Crystal record: CuInGe (F-43m)

CuInGe was modelled from LiInGe (F-43m) by replacing Li by Cu.

Method
Structure relaxed by r2SCAN in the program VASP. Relaxed separately: PBEsol (VASP), the machine-learned potential PET-OMAD-S and LDA (GPAW).

Computing times, on virtual CPUs of a shared Intel Xeon server
Method | k-points | One run
r2SCAN (VASP) | 10×10×10 | not given
r2SCAN (GPAW) | 10×10×10 | 66 s on 2 CPUs
PBEsol (VASP) | 10×10×10 | not given
LDA (GPAW) | 10×10×10 | 32 s on 2 CPUs
LAK (VASP) | 10×10×10 | not given
PET-OMAD-S | n/a | under 1 s on 1 CPU
One run is the wall time to compute the 3-atom cell from scratch, at fixed geometry with those k-points, plus any analysis of its bands, orbitals and charges, which differs between methods.

A machine-learned potential finds that this structure, once disturbed, distorts and gains at least 177 meV per atom. The Fermi velocity is from interpolated bands, which at times puts it 10 to 20% too low. The density of states is a broadened average over interpolated bands, and can be 20% or more from the value at the Fermi level itself.

Properties
Formation energy (eV/atom): r2SCAN gives 0.215, PBEsol gives 0.228, PET-OMAD-S gives 0.237, LDA gives 0.230
Volume per atom (Å³): r2SCAN gives 19.87, PBEsol gives 19.56, PET-OMAD-S gives 19.52, LDA gives 18.79
Bulk modulus (GPa): PBEsol gives 71
Density of states at E_F (states/eV per atom): r2SCAN gives 0.23, PBEsol gives 0.27, LDA gives 0.26
Shear modulus (GPa): PBEsol gives 2
Debye temperature from elasticity (K): PBEsol gives 73
Highest phonon at Γ (cm⁻¹): PBEsol gives 172, PET-OMAD-S gives 169
Mean Fermi velocity (10⁵ m/s): r2SCAN gives 9.2, PBEsol gives 9.2, LDA gives 9.5

It has no band gap in r2SCAN. Local-orbital optB88-vdW in the program CP2K disagrees on the volume per atom, giving 21.37 Å³.

Stability
At 0 K, PBEsol finds no imaginary vibration at the zone centre, though PET-OMAD-S finds almost no stiffness against one strain. In r2SCAN it is unstable against its elements.

Structure
The crystal is cubic (F-43m). Its primitive cell in fractional coordinates:
a, b, c = 4.385, 4.385, 4.385 Å; α, β, γ = 60°, 60°, 60°
Cu 0 0 0
Ge 0.75 0.75 0.75
In 0.5 0.5 0.5